Relaxed structures: Ge5SSe2Te2

In Ge5SSe2Te2, every Ge atom was replaced by Cd, Sn or Pb. Each began in the structure of Ge5SSe2Te2, and the atoms and the lattice relaxed within its symmetry.

Sn5SSe2Te2 (Imm2), held on the lattice of Ge5SSe2Te2, relaxed in PBEsol (VASP):
{"group": "Imm2", "cell": {"a": 3.973, "b": 5.699, "c": 20.515}, "sites": [["S", "2b", 0, 0.5, 0.8068], ["Se", "2b", 0, 0.5, 0.1922], ["Se", "2b", 0, 0.5, 0.9963], ["Sn", "2a", 0, 0, 0.0023], ["Sn", "2a", 0, 0, 0.2158], ["Sn", "2a", 0, 0, 0.3975], ["Sn", "2a", 0, 0, 0.5944], ["Sn", "2a", 0, 0, 0.7898], ["Te", "2b", 0, 0.5, 0.3957], ["Te", "2b", 0, 0.5, 0.6093]]}
